Relaxed structures: C20H16Br4FeS8Se8

A uniaxial stress strained C20H16Br4FeS8Se8 along [010]. Positive strain is tensile. Indices refer to the conventional cell of the ordered crystal (P-1). The atoms and the rest of the lattice relaxed, so that the only stress is the imposed one.

C20H16Br4FeS8Se8 (P-1), spin-polarized, relaxed in rVV10:
{"group": "P-1", "cell": {"a": 6.629, "b": 8.118, "c": 33.225, "alpha": 89.6, "beta": 88.69, "gamma": 85.37}, "sites": [["Br", "2i", 0.1999, 0.3985, 0.1776], ["Br", "2i", 0.2517, 0.695, 0.2725], ["Br", "2i", 0.2846, 0.2004, 0.2812], ["Br", "2i", 0.2885, 0.5684, 0.7703], ["C", "2i", 0.0209, 0.7146, 0.5156], ["C", "2i", 0.0214, 0.5606, 0.5847], ["C", "2i", 0.0354, 0.2005, 0.5189], ["C", "2i", 0.039, 0.0516, 0.5886], ["C", "2i", 0.085, 0.0024, 0.7965], ["C", "2i", 0.1487, 0.4988, 0.6712], ["C", "2i", 0.1653, 0.9983, 0.6758], ["C", "2i", 0.2067, 0.0202, 0.8786], ["C", "2i", 0.2162, 0.5387, 0.894], ["C", "2i", 0.2178, 0.5504, 0.5713], ["C", "2i", 0.2348, 0.0421, 0.5753], ["C", "2i", 0.2733, 0.0692, 0.7788], ["C", "2i", 0.3412, 0.5564, 0.6531], ["C", "2i", 0.3418, 0.3459, 0.9691], ["C", "2i", 0.3493, 0.0676, 0.657], ["C", "2i", 0.3831, 0.4238, 0.8762], ["C", "2i", 0.4016, 0.8935, 0.94], ["C", "2i", 0.4029, 0.9941, 0.8652], ["C", "2i", 0.4577, 0.8248, 0.9764], ["C", "2i", 0.4634, 0.6715, 0.0453], ["Fe", "2i", 0.3558, 0.4349, 0.2404], ["H", "2i", 0.0423, 0.9727, 0.2239], ["H", "2i", 0.0817, 0.5898, 0.693], ["H", "2i", 0.0819, 0.5422, 0.8751], ["H", "2i", 0.093, 0.0849, 0.6981], ["H", "2i", 0.1027, 0.8699, 0.8032], ["H", "2i", 0.1713, 0.3793, 0.6866], ["H", "2i", 0.1995, 0.8775, 0.6901], ["H", "2i", 0.2508, 0.2005, 0.7707], ["H", "2i", 0.2612, 0.6641, 0.8977], ["H", "2i", 0.3209, 0.1963, 0.6475], ["H", "2i", 0.3287, 0.6882, 0.6457], ["H", "2i", 0.3289, 0.9958, 0.7525], ["H", "2i", 0.3423, 0.2967, 0.874], ["H", "2i", 0.426, 0.468, 0.8461], ["H", "2i", 0.4684, 0.5291, 0.6733], ["H", "2i", 0.4775, 0.0554, 0.6775], ["S", "2i", 0.1411, 0.8468, 0.4433], ["S", "2i", 0.1519, 0.9642, 0.9287], ["S", "2i", 0.156, 0.3318, 0.4466], ["S", "2i", 0.2731, 0.646, 0.5253], ["S", "2i", 0.2881, 0.1324, 0.5284], ["S", "2i", 0.2888, 0.2407, 0.0141], ["S", "2i", 0.2889, 0.795, 0.0167], ["S", "2i", 0.4217, 0.0924, 0.0999], ["Se", "2i", 0.0131, 0.8836, 0.1526], ["Se", "2i", 0.0623, 0.0377, 0.3621], ["Se", "2i", 0.0799, 0.5321, 0.3665], ["Se", "2i", 0.1078, 0.467, 0.9475], ["Se", "2i", 0.358, 0.5827, 0.0944], ["Se", "2i", 0.4383, 0.4491, 0.6011], ["Se", "2i", 0.4567, 0.9526, 0.6066], ["Se", "2i", 0.4816, 0.9517, 0.1862]]}

C20H16Br4FeS8Se8 (P-1), -0.5% uniaxial strain along [010], spin-polarized, relaxed in rVV10:
{"group": "P-1", "cell": {"a": 6.634, "b": 8.081, "c": 33.297, "alpha": 89.58, "beta": 88.76, "gamma": 85.44}, "sites": [["Br", "2i", 0.1988, 0.4006, 0.1778], ["Br", "2i", 0.2526, 0.6949, 0.2729], ["Br", "2i", 0.2836, 0.1986, 0.2811], ["Br", "2i", 0.2889, 0.5692, 0.7702], ["C", "2i", 0.0204, 0.7153, 0.5155], ["C", "2i", 0.0209, 0.5628, 0.5848], ["C", "2i", 0.0359, 0.2005, 0.519], ["C", "2i", 0.0397, 0.053, 0.5888], ["C", "2i", 0.0833, 0.0032, 0.7966], ["C", "2i", 0.1481, 0.5001, 0.6712], ["C", "2i", 0.1662, 0.9995, 0.6759], ["C", "2i", 0.2061, 0.0181, 0.8788], ["C", "2i", 0.2164, 0.5375, 0.8935], ["C", "2i", 0.2171, 0.5522, 0.5715], ["C", "2i", 0.2354, 0.0433, 0.5756], ["C", "2i", 0.2719, 0.0708, 0.7793], ["C", "2i", 0.3407, 0.5577, 0.6532], ["C", "2i", 0.3422, 0.3462, 0.9688], ["C", "2i", 0.3502, 0.0691, 0.6572], ["C", "2i", 0.3838, 0.4223, 0.876], ["C", "2i", 0.4012, 0.8922, 0.9401], ["C", "2i", 0.402, 0.9918, 0.8653], ["C", "2i", 0.4574, 0.8236, 0.9765], ["C", "2i", 0.4631, 0.6713, 0.0455], ["Fe", "2i", 0.3556, 0.4345, 0.2405], ["H", "2i", 0.0438, 0.9699, 0.2237], ["H", "2i", 0.0818, 0.5913, 0.693], ["H", "2i", 0.0822, 0.5395, 0.8747], ["H", "2i", 0.0945, 0.0863, 0.6982], ["H", "2i", 0.1001, 0.8696, 0.8028], ["H", "2i", 0.17, 0.3799, 0.6865], ["H", "2i", 0.2002, 0.878, 0.6901], ["H", "2i", 0.2505, 0.2034, 0.7719], ["H", "2i", 0.2605, 0.6639, 0.8969], ["H", "2i", 0.3219, 0.1985, 0.6478], ["H", "2i", 0.3263, 0.9992, 0.7527], ["H", "2i", 0.329, 0.6902, 0.6459], ["H", "2i", 0.3436, 0.2943, 0.874], ["H", "2i", 0.4267, 0.4662, 0.846], ["H", "2i", 0.4678, 0.5296, 0.6734], ["H", "2i", 0.4783, 0.0569, 0.6776], ["S", "2i", 0.1403, 0.846, 0.4432], ["S", "2i", 0.1518, 0.9629, 0.9288], ["S", "2i", 0.1563, 0.3303, 0.4467], ["S", "2i", 0.2724, 0.647, 0.5254], ["S", "2i", 0.2884, 0.1328, 0.5286], ["S", "2i", 0.2887, 0.7943, 0.0167], ["S", "2i", 0.2893, 0.2416, 0.0139], ["S", "2i", 0.4224, 0.0939, 0.0997], ["Se", "2i", 0.0143, 0.8852, 0.1523], ["Se", "2i", 0.0619, 0.0356, 0.3618], ["Se", "2i", 0.081, 0.5294, 0.3665], ["Se", "2i", 0.1085, 0.4671, 0.9471], ["Se", "2i", 0.3578, 0.5828, 0.0946], ["Se", "2i", 0.4375, 0.4508, 0.6012], ["Se", "2i", 0.4573, 0.9542, 0.6069], ["Se", "2i", 0.4824, 0.9556, 0.1861]]}

C20H16Br4FeS8Se8 (P-1), -0.5% uniaxial strain along [010], spin-polarized, relaxed in r2SCAN+D3(BJ):
{"group": "P-1", "cell": {"a": 6.664, "b": 8.084, "c": 33.28, "alpha": 89.09, "beta": 89.14, "gamma": 85.4}, "sites": [["Br", "2i", 0.2012, 0.4034, 0.1786], ["Br", "2i", 0.2488, 0.6892, 0.272], ["Br", "2i", 0.2831, 0.2019, 0.2812], ["Br", "2i", 0.2961, 0.5701, 0.769], ["C", "2i", 0.0212, 0.7168, 0.5155], ["C", "2i", 0.0228, 0.5647, 0.5844], ["C", "2i", 0.0354, 0.2, 0.5191], ["C", "2i", 0.0407, 0.0548, 0.5887], ["C", "2i", 0.0861, 0.9968, 0.7991], ["C", "2i", 0.1473, 0.5016, 0.6697], ["C", "2i", 0.1655, 0.9986, 0.6747], ["C", "2i", 0.2077, 0.0195, 0.8796], ["C", "2i", 0.2169, 0.554, 0.5713], ["C", "2i", 0.2192, 0.5369, 0.8942], ["C", "2i", 0.2343, 0.0455, 0.5757], ["C", "2i", 0.2718, 0.0611, 0.7807], ["C", "2i", 0.3377, 0.5594, 0.6518], ["C", "2i", 0.3433, 0.347, 0.9687], ["C", "2i", 0.3466, 0.0698, 0.6562], ["C", "2i", 0.3855, 0.4227, 0.8771], ["C", "2i", 0.4013, 0.9934, 0.8663], ["C", "2i", 0.4023, 0.8919, 0.9404], ["C", "2i", 0.4585, 0.823, 0.9767], ["C", "2i", 0.4637, 0.6702, 0.0452], ["Fe", "2i", 0.354, 0.4339, 0.2407], ["H", "2i", 0.0401, 0.9817, 0.2213], ["H", "2i", 0.0827, 0.5922, 0.6912], ["H", "2i", 0.0868, 0.5385, 0.8752], ["H", "2i", 0.0964, 0.0829, 0.6972], ["H", "2i", 0.1044, 0.8654, 0.8069], ["H", "2i", 0.1704, 0.3825, 0.6853], ["H", "2i", 0.2013, 0.8773, 0.6887], ["H", "2i", 0.2474, 0.1903, 0.771], ["H", "2i", 0.2627, 0.6625, 0.8972], ["H", "2i", 0.3159, 0.1983, 0.6467], ["H", "2i", 0.3241, 0.6909, 0.6442], ["H", "2i", 0.3254, 0.9835, 0.7556], ["H", "2i", 0.3453, 0.2958, 0.8752], ["H", "2i", 0.4271, 0.4666, 0.8473], ["H", "2i", 0.4629, 0.5334, 0.6723], ["H", "2i", 0.4726, 0.0593, 0.6769], ["S", "2i", 0.1372, 0.8454, 0.4433], ["S", "2i", 0.1518, 0.327, 0.4468], ["S", "2i", 0.1558, 0.9621, 0.9291], ["S", "2i", 0.27, 0.6497, 0.5257], ["S", "2i", 0.2847, 0.1341, 0.529], ["S", "2i", 0.2918, 0.2416, 0.0133], ["S", "2i", 0.2925, 0.7937, 0.0164], ["S", "2i", 0.4251, 0.0932, 0.099], ["Se", "2i", 0.0069, 0.8858, 0.1518], ["Se", "2i", 0.0577, 0.0339, 0.3627], ["Se", "2i", 0.0756, 0.5283, 0.3677], ["Se", "2i", 0.1145, 0.4663, 0.9469], ["Se", "2i", 0.3619, 0.582, 0.0935], ["Se", "2i", 0.4324, 0.4536, 0.6011], ["Se", "2i", 0.4522, 0.9581, 0.607], ["Se", "2i", 0.4892, 0.9493, 0.1843]]}

C20H16Br4FeS8Se8 (P-1), +1% uniaxial strain along [010], spin-polarized, relaxed in rVV10:
{"group": "P-1", "cell": {"a": 6.619, "b": 8.203, "c": 33.084, "alpha": 89.7, "beta": 88.58, "gamma": 85.24}, "sites": [["Br", "2i", 0.202, 0.3933, 0.1771], ["Br", "2i", 0.2503, 0.6928, 0.2717], ["Br", "2i", 0.2846, 0.2033, 0.2816], ["Br", "2i", 0.2878, 0.5705, 0.7707], ["C", "2i", 0.022, 0.7136, 0.5157], ["C", "2i", 0.0226, 0.5582, 0.5846], ["C", "2i", 0.0343, 0.2008, 0.5187], ["C", "2i", 0.0375, 0.0505, 0.5882], ["C", "2i", 0.0882, 0.0043, 0.7962], ["C", "2i", 0.1505, 0.4974, 0.6714], ["C", "2i", 0.1637, 0.9974, 0.6757], ["C", "2i", 0.2083, 0.0243, 0.8786], ["C", "2i", 0.2149, 0.5403, 0.8949], ["C", "2i", 0.2192, 0.548, 0.5711], ["C", "2i", 0.2338, 0.0411, 0.5748], ["C", "2i", 0.2763, 0.0699, 0.7782], ["C", "2i", 0.3403, 0.345, 0.9695], ["C", "2i", 0.3424, 0.5552, 0.6531], ["C", "2i", 0.3482, 0.0656, 0.6568], ["C", "2i", 0.3814, 0.4265, 0.8765], ["C", "2i", 0.4027, 0.8957, 0.9398], ["C", "2i", 0.405, 0.9987, 0.8651], ["C", "2i", 0.4588, 0.8266, 0.9762], ["C", "2i", 0.4644, 0.6719, 0.045], ["Fe", "2i", 0.3558, 0.4336, 0.2401], ["H", "2i", 0.0395, 0.9731, 0.2242], ["H", "2i", 0.0802, 0.5456, 0.876], ["H", "2i", 0.0825, 0.5872, 0.6933], ["H", "2i", 0.0906, 0.0836, 0.698], ["H", "2i", 0.1071, 0.8735, 0.8035], ["H", "2i", 0.1746, 0.3791, 0.6868], ["H", "2i", 0.1981, 0.8781, 0.6901], ["H", "2i", 0.2521, 0.199, 0.7693], ["H", "2i", 0.2607, 0.6638, 0.8991], ["H", "2i", 0.3199, 0.1931, 0.6473], ["H", "2i", 0.3284, 0.6855, 0.6455], ["H", "2i", 0.3341, 0.9948, 0.7523], ["H", "2i", 0.3399, 0.301, 0.874], ["H", "2i", 0.4242, 0.4712, 0.8464], ["H", "2i", 0.4701, 0.5294, 0.6733], ["H", "2i", 0.4766, 0.0533, 0.6773], ["S", "2i", 0.1426, 0.8472, 0.4435], ["S", "2i", 0.1526, 0.9662, 0.9286], ["S", "2i", 0.1552, 0.3335, 0.4464], ["S", "2i", 0.2746, 0.6446, 0.5252], ["S", "2i", 0.2872, 0.239, 0.0145], ["S", "2i", 0.2874, 0.1323, 0.528], ["S", "2i", 0.2896, 0.7957, 0.0166], ["S", "2i", 0.42, 0.0896, 0.1002], ["Se", "2i", 0.0108, 0.8801, 0.1529], ["Se", "2i", 0.0632, 0.0396, 0.3624], ["Se", "2i", 0.0781, 0.5345, 0.3664], ["Se", "2i", 0.1058, 0.4663, 0.9483], ["Se", "2i", 0.3589, 0.5821, 0.0941], ["Se", "2i", 0.4399, 0.4474, 0.6009], ["Se", "2i", 0.4554, 0.951, 0.6061], ["Se", "2i", 0.4798, 0.9433, 0.1863]]}

C20H16Br4FeS8Se8 (P-1), +1% uniaxial strain along [010], spin-polarized, relaxed in r2SCAN+D3(BJ):
{"group": "P-1", "cell": {"a": 6.652, "b": 8.206, "c": 33.088, "alpha": 89.36, "beta": 89.07, "gamma": 85.25}, "sites": [["Br", "2i", 0.2017, 0.396, 0.1776], ["Br", "2i", 0.2462, 0.6829, 0.271], ["Br", "2i", 0.2819, 0.2026, 0.2812], ["Br", "2i", 0.2968, 0.5754, 0.7696], ["C", "2i", 0.0221, 0.7155, 0.5156], ["C", "2i", 0.0238, 0.5621, 0.5842], ["C", "2i", 0.0345, 0.2003, 0.5189], ["C", "2i", 0.0396, 0.0535, 0.5882], ["C", "2i", 0.0886, 0.002, 0.7986], ["C", "2i", 0.1497, 0.5007, 0.6698], ["C", "2i", 0.165, 0.9989, 0.6746], ["C", "2i", 0.2091, 0.0248, 0.8795], ["C", "2i", 0.2181, 0.5511, 0.5709], ["C", "2i", 0.2203, 0.5389, 0.8956], ["C", "2i", 0.2336, 0.044, 0.575], ["C", "2i", 0.2747, 0.0648, 0.7801], ["C", "2i", 0.3392, 0.5585, 0.6516], ["C", "2i", 0.343, 0.3454, 0.9694], ["C", "2i", 0.3465, 0.0681, 0.6558], ["C", "2i", 0.3851, 0.4259, 0.8776], ["C", "2i", 0.4029, 0.8955, 0.9402], ["C", "2i", 0.4032, 0.9991, 0.8661], ["C", "2i", 0.4589, 0.826, 0.9765], ["C", "2i", 0.4637, 0.6718, 0.0447], ["Fe", "2i", 0.3526, 0.4293, 0.2402], ["H", "2i", 0.0377, 0.9772, 0.222], ["H", "2i", 0.0844, 0.5896, 0.6916], ["H", "2i", 0.0876, 0.5451, 0.8765], ["H", "2i", 0.0952, 0.0831, 0.697], ["H", "2i", 0.1072, 0.8727, 0.8065], ["H", "2i", 0.1748, 0.3833, 0.6853], ["H", "2i", 0.201, 0.8799, 0.6887], ["H", "2i", 0.2496, 0.1916, 0.7701], ["H", "2i", 0.2667, 0.6612, 0.8998], ["H", "2i", 0.316, 0.1946, 0.6462], ["H", "2i", 0.3237, 0.6877, 0.6438], ["H", "2i", 0.3298, 0.9871, 0.755], ["H", "2i", 0.3431, 0.3016, 0.875], ["H", "2i", 0.427, 0.471, 0.8478], ["H", "2i", 0.4651, 0.5347, 0.6721], ["H", "2i", 0.4729, 0.0578, 0.6765], ["S", "2i", 0.1384, 0.8458, 0.4435], ["S", "2i", 0.1511, 0.329, 0.4467], ["S", "2i", 0.1561, 0.9656, 0.929], ["S", "2i", 0.2713, 0.6476, 0.5254], ["S", "2i", 0.2843, 0.1336, 0.5285], ["S", "2i", 0.2911, 0.2394, 0.0138], ["S", "2i", 0.2925, 0.7958, 0.0163], ["S", "2i", 0.4236, 0.0891, 0.0993], ["Se", "2i", 0.0051, 0.8809, 0.1521], ["Se", "2i", 0.0577, 0.0355, 0.3631], ["Se", "2i", 0.0737, 0.5301, 0.3677], ["Se", "2i", 0.1137, 0.4645, 0.9479], ["Se", "2i", 0.3613, 0.5832, 0.093], ["Se", "2i", 0.4339, 0.4516, 0.6008], ["Se", "2i", 0.4512, 0.9558, 0.6064], ["Se", "2i", 0.4871, 0.9421, 0.1845]]}

C20H16Br4FeS8Se8 (P-1), +1% uniaxial strain along [010], other dimensions held, spin-polarized, relaxed in rVV10:
{"group": "P-1", "cell": {"a": 6.629, "b": 8.203, "c": 33.222, "alpha": 89.6, "beta": 88.69, "gamma": 85.32}, "sites": [["Br", "2i", 0.1997, 0.4025, 0.1775], ["Br", "2i", 0.252, 0.6934, 0.2724], ["Br", "2i", 0.2841, 0.2028, 0.281], ["Br", "2i", 0.2883, 0.57, 0.7702], ["C", "2i", 0.0208, 0.5608, 0.5842], ["C", "2i", 0.0209, 0.7153, 0.5154], ["C", "2i", 0.0351, 0.1998, 0.519], ["C", "2i", 0.0383, 0.051, 0.5885], ["C", "2i", 0.0863, 0.0027, 0.797], ["C", "2i", 0.1485, 0.4991, 0.6708], ["C", "2i", 0.1648, 0.9981, 0.6758], ["C", "2i", 0.2074, 0.0235, 0.8789], ["C", "2i", 0.2132, 0.54, 0.8952], ["C", "2i", 0.2172, 0.5501, 0.5709], ["C", "2i", 0.2343, 0.0416, 0.5752], ["C", "2i", 0.2736, 0.0685, 0.7788], ["C", "2i", 0.3393, 0.3446, 0.9696], ["C", "2i", 0.3407, 0.5562, 0.6526], ["C", "2i", 0.3487, 0.0669, 0.657], ["C", "2i", 0.379, 0.4266, 0.8768], ["C", "2i", 0.4027, 0.8948, 0.9399], ["C", "2i", 0.4036, 0.9984, 0.8654], ["C", "2i", 0.4592, 0.826, 0.9762], ["C", "2i", 0.466, 0.6721, 0.0449], ["Fe", "2i", 0.3559, 0.4353, 0.2404], ["H", "2i", 0.0416, 0.9753, 0.2234], ["H", "2i", 0.0785, 0.5457, 0.8764], ["H", "2i", 0.0813, 0.589, 0.6925], ["H", "2i", 0.0921, 0.0837, 0.698], ["H", "2i", 0.1056, 0.872, 0.8043], ["H", "2i", 0.1714, 0.3807, 0.6861], ["H", "2i", 0.1995, 0.8786, 0.6901], ["H", "2i", 0.2488, 0.1973, 0.7697], ["H", "2i", 0.2592, 0.6634, 0.8995], ["H", "2i", 0.3201, 0.1944, 0.6475], ["H", "2i", 0.3278, 0.6865, 0.6451], ["H", "2i", 0.3313, 0.9928, 0.7532], ["H", "2i", 0.3372, 0.3012, 0.8742], ["H", "2i", 0.4216, 0.4718, 0.8469], ["H", "2i", 0.4681, 0.5296, 0.6728], ["H", "2i", 0.4769, 0.0549, 0.6775], ["S", "2i", 0.1416, 0.8476, 0.4433], ["S", "2i", 0.1527, 0.9651, 0.9288], ["S", "2i", 0.1562, 0.3308, 0.4468], ["S", "2i", 0.273, 0.6463, 0.5251], ["S", "2i", 0.2871, 0.2391, 0.0145], ["S", "2i", 0.2877, 0.1318, 0.5285], ["S", "2i", 0.2908, 0.795, 0.0165], ["S", "2i", 0.4211, 0.0904, 0.1001], ["Se", "2i", 0.0117, 0.8812, 0.1525], ["Se", "2i", 0.0624, 0.0383, 0.3622], ["Se", "2i", 0.0803, 0.5316, 0.367], ["Se", "2i", 0.1047, 0.4653, 0.9484], ["Se", "2i", 0.3612, 0.583, 0.094], ["Se", "2i", 0.4371, 0.4487, 0.6006], ["Se", "2i", 0.4559, 0.9526, 0.6066], ["Se", "2i", 0.4827, 0.9421, 0.1857]]}

C20H16Br4FeS8Se8 (P-1), +1% uniaxial strain along [010], other dimensions held, spin-polarized, relaxed in r2SCAN+D3(BJ):
{"group": "P-1", "cell": {"a": 6.658, "b": 8.206, "c": 33.222, "alpha": 89.18, "beta": 89.11, "gamma": 85.37}, "sites": [["Br", "2i", 0.2021, 0.3998, 0.1781], ["Br", "2i", 0.2471, 0.6832, 0.2714], ["Br", "2i", 0.2822, 0.2027, 0.2812], ["Br", "2i", 0.2965, 0.5745, 0.7691], ["C", "2i", 0.0212, 0.717, 0.5154], ["C", "2i", 0.023, 0.5638, 0.5839], ["C", "2i", 0.0355, 0.1996, 0.5191], ["C", "2i", 0.0411, 0.054, 0.5885], ["C", "2i", 0.0871, 0.9998, 0.7996], ["C", "2i", 0.1488, 0.5022, 0.6693], ["C", "2i", 0.1669, 0.9995, 0.6745], ["C", "2i", 0.2085, 0.0233, 0.8801], ["C", "2i", 0.2171, 0.5531, 0.5706], ["C", "2i", 0.219, 0.5384, 0.8954], ["C", "2i", 0.2349, 0.0449, 0.5753], ["C", "2i", 0.2727, 0.0631, 0.781], ["C", "2i", 0.3382, 0.5602, 0.6511], ["C", "2i", 0.3425, 0.346, 0.9692], ["C", "2i", 0.3476, 0.0698, 0.6558], ["C", "2i", 0.3835, 0.4254, 0.8776], ["C", "2i", 0.4022, 0.998, 0.8667], ["C", "2i", 0.4028, 0.8939, 0.9406], ["C", "2i", 0.4592, 0.8248, 0.9768], ["C", "2i", 0.4646, 0.6711, 0.0449], ["Fe", "2i", 0.3533, 0.4306, 0.2405], ["H", "2i", 0.0394, 0.9801, 0.2209], ["H", "2i", 0.0836, 0.591, 0.6908], ["H", "2i", 0.0861, 0.5435, 0.8764], ["H", "2i", 0.0971, 0.0829, 0.697], ["H", "2i", 0.1061, 0.8706, 0.8076], ["H", "2i", 0.1736, 0.3848, 0.6848], ["H", "2i", 0.2035, 0.8803, 0.6886], ["H", "2i", 0.2471, 0.1897, 0.7708], ["H", "2i", 0.2651, 0.6611, 0.8991], ["H", "2i", 0.3165, 0.1962, 0.6462], ["H", "2i", 0.3228, 0.6894, 0.6432], ["H", "2i", 0.3275, 0.9853, 0.7561], ["H", "2i", 0.3416, 0.3009, 0.8753], ["H", "2i", 0.425, 0.4697, 0.8478], ["H", "2i", 0.464, 0.5365, 0.6716], ["H", "2i", 0.474, 0.06, 0.6765], ["S", "2i", 0.137, 0.8464, 0.4434], ["S", "2i", 0.1517, 0.3273, 0.4469], ["S", "2i", 0.1561, 0.9636, 0.9294], ["S", "2i", 0.2702, 0.6497, 0.5253], ["S", "2i", 0.2852, 0.1339, 0.5288], ["S", "2i", 0.2909, 0.24, 0.0135], ["S", "2i", 0.2933, 0.7948, 0.0166], ["S", "2i", 0.4244, 0.0902, 0.0989], ["Se", "2i", 0.0059, 0.8829, 0.1514], ["Se", "2i", 0.0559, 0.035, 0.3629], ["Se", "2i", 0.0743, 0.5289, 0.3681], ["Se", "2i", 0.1136, 0.4655, 0.9477], ["Se", "2i", 0.3628, 0.5827, 0.0932], ["Se", "2i", 0.4326, 0.4537, 0.6005], ["Se", "2i", 0.4527, 0.9582, 0.6067], ["Se", "2i", 0.4891, 0.9424, 0.1838]]}
